Crystal record: Sn2VSe4Te2 (P3m1)

This crystal was modelled from Mo2VSe4Te2 (P3m1) by replacing Mo by Sn.

How was it computed?
rev-vdW-DF2: plane-wave DFT (VASP), gave the structure

Computing times, on virtual CPUs of a shared Intel Xeon server
Method | k-points | One run
rev-vdW-DF2 (VASP) | 10×10×2 | not given
r2SCAN+D3(BJ) (VASP) | 10×10×2 | not given
PBEsol+DMFT (w2dynamics) | 10×10×2 | 6.5 min on 8 CPUs
One run is the wall time to compute the 9-atom cell from scratch, at fixed geometry with those k-points, plus any analysis of its bands, orbitals and charges, which differs between methods. DMFT's k-points and times are for primitive cells, which can have fewer atoms, and one run covers its bands and all the iterations of its loop.

The cell's proportions changed by 29% as it relaxed. A machine-learned potential finds that this structure, once disturbed, distorts and gains at least 141 meV per atom. The density of states is a broadened average over interpolated bands, and can be 20% or more from the value at the Fermi level itself.

Where are the atoms?
The crystal is trigonal (P3m1). Its primitive cell in POSCAR format:
Sn2VSe4Te2
1.0
3.8208 0 0
-1.9104 3.3089 0
0 0 18.1258
V Se Sn Te
1 4 2 2
Direct
0 0 0.0101
0 0 0.5716
0 0 0.7665
0.3333 0.6667 0.2517
0.3333 0.6667 0.4477
0 0 0.3522
0.3333 0.6667 0.6708
0.3333 0.6667 0.0955
0.3333 0.6667 0.9206

What does the calculation predict?
Formation energy (eV/atom): rev-vdW-DF2 gives −0.174
Volume per atom (Å³): rev-vdW-DF2 gives 25.46
Density of states at E_F (states/eV per atom): rev-vdW-DF2 gives 0.48

It has no band gap in rev-vdW-DF2, and the states at the Fermi level are mainly V d and Se p. Dynamical mean-field theory (PBEsol+DMFT in w2dynamics; U = 4.9 eV and J = 0.64 eV on V d; a static U of 3 eV on Se p and 2 eV on Te p) describes the paramagnet at 600 K. Such results depend on U and J, and some true Mott insulators stay metals. The paramagnet is a metal whose quasiparticles are damped, so its mass enhancement is rough. It has a mass enhancement of 1.5 and unscreened d moments of up to 1.0 μB.